Computed properties of Cd3Be5Se4Te4 (R3m)

This crystal was built from Cd3Zn5Se4Te4 (R3m; itself made from ZnSe by substitution) by replacing Zn by Be.

Structure relaxed by r2SCAN in the program VASP. Also run on that structure: the hybrid HSE06 (VASP). Relaxed separately: PBEsol (VASP) and the machine-learned potential PET-OMat-S.

Computing times, on virtual CPUs of a shared Intel Xeon server
Method | k-points | One run
r2SCAN (VASP) | 8×8×8 | 8.3 min on 16 CPUs
PBEsol (VASP) | 8×8×8 | 3.9 min on 8 CPUs
HSE06 (VASP) | 4×4×4 | 33 min on 16 CPUs
PET-OMat-S | n/a | under 1 s on 1 CPU
One run is the wall time to compute the 16-atom cell from scratch, at fixed geometry with those k-points, plus any analysis of its bands, orbitals and charges, which differs between methods.

Spin-orbit coupling is left out of the properties listed below, though the crystal holds Te.

The crystal is trigonal, R3m (No. 160, hexagonal axes), with a = 4.047 Å, c = 81.872 Å. Its sites are Be 3a (0, 0, 0.6164), 3a (0, 0, 0.2480), 3a (0, 0, 0.8749), 3a (0, 0, 0.5065), 3a (0, 0, 0.7531); Se 3a (0, 0, 0.2751), 3a (0, 0, 0.5336), 3a (0, 0, 0.1653), 3a (0, 0, 0.0283); Cd 3a (0, 0, 0.9966), 3a (0, 0, 0.1334), 3a (0, 0, 0.3758); Te 3a (0, 0, 0.6459), 3a (0, 0, 0.9045), 3a (0, 0, 0.7826), 3a (0, 0, 0.4100).

Property | Method and value
Band gap (eV) | r2SCAN gives 0.75, HSE06 gives 1.14, PBEsol gives 0.28
Formation energy (eV/atom) | r2SCAN gives −0.534, PBEsol gives −0.394, PET-OMat-S gives −0.426
Volume per atom (Å³) | r2SCAN gives 24.19, PBEsol gives 23.58, PET-OMat-S gives 24.53
Bulk modulus (GPa) | PET-OMat-S gives 48
Harmonic-mean electron mass (m_e) | r2SCAN gives 0.199
Harmonic-mean hole mass (m_e) | r2SCAN gives 0.41

In r2SCAN the gap is direct; the valence edge is mainly Te p.

At 0 K, PET-OMat-S finds no imaginary vibration in a supercell of 64 atoms.